Relaxed structures: ScTaO4

In ScTaO4, one Sc atom in 4 was replaced by Li, Pd or Re. All runs used one cell of 24 atoms, in which the atoms and the lattice relaxed.

Li substituting for Sc in ScTaO4 (P2/c), 1 in 4, spin-polarized, relaxed in r2SCAN (VASP):
24
Lattice="-4.6744 -0.0031 -5.1554 4.8902 -0.0018 -5.1229 4.7816 -5.7696 0.0135" pbc="T T T"
Ta 2.434 -3.815 -9.044
Sc 0.232 -0.959 -8.921
O 3.836 -5.037 -8.234
O 3.649 -2.291 -8.057
O 1.498 -3.54 -7.355
O 1.343 -0.766 -7.224
Li 4.898 -4.842 -6.353
Ta 2.585 -1.89 -6.416
O -1.32 -3.533 -5.584
O -1.045 -0.683 -5.624
O 3.808 -0.702 -5.596
O 3.547 -3.538 -5.492
O 1.454 -2.274 -4.774
O 6.228 -2.228 -4.757
O 1.175 -5.055 -4.615
O 6.02 -5.117 -4.563
Ta 2.549 -3.884 -3.954
Sc 0.085 -0.971 -3.92
O 3.696 -5.076 -3.032
O 3.476 -2.252 -2.922
O 1.361 -3.537 -2.177
O 1.166 -0.7 -2.092
Sc 4.778 -4.807 -1.262
Ta 2.449 -1.833 -1.283

Li substituting for Sc in ScTaO4 (P2/c), 1 in 4, spin-polarized, relaxed in PBEsol (VASP):
24
Lattice="-4.695 -0.005 -5.1255 4.9043 0.0043 -5.0865 4.794 -5.7213 0.019" pbc="T T T"
Ta 2.526 -3.867 -8.932
Sc 0.2 -0.937 -8.836
O 3.827 -5.032 -8.213
O 3.62 -2.242 -8.02
O 1.51 -3.499 -7.277
O 1.336 -0.729 -7.153
Li 4.917 -4.739 -6.36
Ta 2.594 -1.884 -6.35
O -1.052 -0.713 -5.617
O 3.829 -0.683 -5.559
O -1.324 -3.518 -5.538
O 3.538 -3.474 -5.434
O 1.436 -2.244 -4.744
O 6.256 -2.208 -4.701
O 1.216 -5.038 -4.612
O 6.005 -5.06 -4.543
Ta 2.517 -3.854 -3.854
Sc 0.062 -0.949 -3.925
O 3.726 -5.049 -3.01
O 3.497 -2.233 -2.899
O 1.403 -3.466 -2.2
O 1.13 -0.678 -2.088
Ta 2.383 -1.847 -1.276
Sc 4.819 -4.756 -1.25

Pd substituting for Sc in ScTaO4 (P2/c), 1 in 4, spin-polarized, relaxed in r2SCAN (VASP):
24
Lattice="-4.6677 0 -5.1029 4.9305 0 -5.1138 4.7991 -5.728 -0.0055" pbc="T T T"
Ta 2.63 -3.838 -8.942
Sc 0.239 -0.997 -8.91
O 3.898 -5.018 -8.094
O 3.649 -2.241 -8.024
O 1.545 -3.474 -7.336
O 1.363 -0.697 -7.192
Pd 4.963 -4.855 -6.391
Ta 2.619 -1.877 -6.367
O -1.034 -0.697 -5.579
O 3.819 -0.646 -5.572
O -1.217 -3.474 -5.435
O 3.588 -3.468 -5.447
O 1.487 -2.246 -4.78
O 6.278 -2.241 -4.758
O 6.029 -5.018 -4.688
O 1.245 -5.061 -4.622
Sc 0.089 -0.997 -3.861
Ta 2.498 -3.882 -3.834
O 3.751 -5.061 -3.046
O 3.51 -2.246 -2.888
O 1.408 -3.468 -2.221
O 1.177 -0.646 -2.096
Sc 4.832 -4.709 -1.283
Ta 2.378 -1.877 -1.301

Pd substituting for Sc in ScTaO4 (P2/c), 1 in 4, spin-polarized, relaxed in PBEsol (VASP):
24
Lattice="-4.6576 0 -5.0891 4.9068 0 -5.088 4.7822 -5.7023 0.0005" pbc="T T T"
Ta 2.609 -3.823 -8.905
Sc 0.225 -0.988 -8.873
O 3.876 -4.997 -8.054
O 3.63 -2.228 -7.997
O 1.527 -3.455 -7.299
O 1.348 -0.685 -7.161
Pd 4.938 -4.843 -6.36
Ta 2.606 -1.872 -6.341
O -1.037 -0.685 -5.56
O 3.804 -0.639 -5.541
O -1.216 -3.455 -5.423
O 3.579 -3.461 -5.432
O 1.476 -2.238 -4.753
O 6 -4.997 -4.666
O 6.246 -2.228 -4.723
O 1.23 -5.042 -4.605
Ta 2.485 -3.863 -3.816
Sc 0.086 -0.988 -3.848
O 3.739 -5.042 -3.027
O 3.493 -2.238 -2.879
O 1.39 -3.461 -2.2
O 1.165 -0.639 -2.092
Sc 4.813 -4.69 -1.272
Ta 2.363 -1.872 -1.291

Re substituting for Sc in ScTaO4 (P2/c), 1 in 4, spin-polarized, relaxed in r2SCAN (VASP):
24
Lattice="-4.7165 0 -5.1692 4.8751 0 -5.083 4.7958 -5.7162 0.0431" pbc="T T T"
Ta 2.537 -3.818 -8.949
Sc 0.124 -0.944 -8.883
O 3.802 -4.971 -8.125
O 3.578 -2.203 -8.046
O 1.477 -3.461 -7.314
O 1.312 -0.664 -7.135
Re 4.895 -4.896 -6.364
Ta 2.594 -1.891 -6.383
O -1.114 -0.664 -5.68
O -1.279 -3.461 -5.501
O 3.567 -3.538 -5.478
O 3.785 -0.687 -5.54
O 1.472 -2.25 -4.771
O 6.212 -2.203 -4.683
O 1.199 -5.037 -4.619
O 5.988 -4.971 -4.604
Sc 0.075 -0.944 -3.932
Ta 2.457 -3.862 -3.823
O 3.716 -5.037 -3.027
O 3.442 -2.25 -2.875
O 1.348 -3.538 -2.168
O 1.13 -0.687 -2.106
Ta 2.321 -1.891 -1.263
Sc 4.816 -4.728 -1.238

Re substituting for Sc in ScTaO4 (P2/c), 1 in 4, spin-polarized, relaxed in PBEsol (VASP):
24
Lattice="-4.712 0 -5.1556 4.8461 0 -5.0474 4.779 -5.6985 0.0541" pbc="T T T"
Ta 2.507 -3.801 -8.901
Sc 0.103 -0.922 -8.824
O 3.772 -4.94 -8.043
O 3.554 -2.194 -8.02
O 1.456 -3.453 -7.262
O 1.297 -0.661 -7.075
Re 4.863 -4.899 -6.323
Ta 2.586 -1.895 -6.348
O -1.129 -0.661 -5.678
O -1.288 -3.453 -5.492
O 3.557 -3.544 -5.459
O 3.771 -0.69 -5.491
O 1.461 -2.241 -4.737
O 1.179 -5.02 -4.594
O 5.954 -4.94 -4.602
O 6.171 -2.194 -4.625
Sc 0.064 -0.922 -3.929
Ta 2.44 -3.839 -3.799
O 3.701 -5.02 -3.004
O 3.419 -2.241 -2.861
O 1.322 -3.544 -2.139
O 1.109 -0.69 -2.107
Sc 4.796 -4.724 -1.221
Ta 2.293 -1.895 -1.25
